Tetragonal TaMoRu4Pt2 from first principles

TaMoRu4Pt2 was modelled from TaRu2Ni (P4/mmm) by replacing 50% of the Ta by Nb in an ordered pattern, then replacing Ni by Pt, then replacing Nb by Mo.

r2SCAN: meta-GGA DFT, gave the structure
HSE06: hybrid DFT, relaxed for itself
PBEsol: plane-wave DFT, relaxed for itself
SevenNet-l3i5: machine-learned potential, relaxed for itself

Computing times, on virtual CPUs of a shared AMD EPYC server
Method | k-points | One run
r2SCAN | 9×9×9 | 80 s on 1 CPU
PBEsol | 9×9×9 | 54 s on 1 CPU
HSE06 | 7×7×7 | 39 s on 8 CPUs
SevenNet-l3i5 | n/a | under 1 s on 1 CPU
One run is the wall time to compute the 8-atom cell from scratch, at fixed geometry with those k-points, plus any analysis of its bands, orbitals and charges, which differs between methods.

HSE06 tends to make a metal's bands too wide and its moments too large, so a GGA is often nearer to measurement. The density of states is a broadened average over interpolated bands, and can be 20% or more from the value at the Fermi level itself.

data_TaMoRu4Pt2
_symmetry_space_group_name_H-M 'I4/mmm'
_symmetry_Int_Tables_number 139
_cell_length_a 5.521
_cell_length_b 5.521
_cell_length_c 7.627
_cell_angle_alpha 90
_cell_angle_beta 90
_cell_angle_gamma 90
loop_
_atom_site_label
_atom_site_fract_x
_atom_site_fract_y
_atom_site_fract_z
Pt1 0 0.5 0
Ru1 0.25 0.25 0.25
Mo1 0 0 0
Ta1 0 0 0.5

At 0 K, r2SCAN finds it unstable, with imaginary vibration at the zone centre (down to 60i cm⁻¹).

Property | r2SCAN | HSE06 | PBEsol | SevenNet-l3i5
Formation energy (eV/atom) | −0.337 | −0.417 | −0.318 | −0.251
Volume per atom (Å³) | 14.53 | 14.31 | 14.32 | 15.03
Bulk modulus (GPa) | n/a | 327 | 318 | 267
Density of states at E_F (states/eV per atom) | 0.54 | 0.33 | 0.60 | n/a
Shear modulus (GPa) | n/a | 206 | 192 | 75
Debye temperature from elasticity (K) | n/a | 496 | 479 | 305
Highest phonon at Γ (cm⁻¹) | 248 | 261 | n/a | 207

It has no band gap in r2SCAN, and the states at the Fermi level are mainly Ru d. It has none in HSE06 either.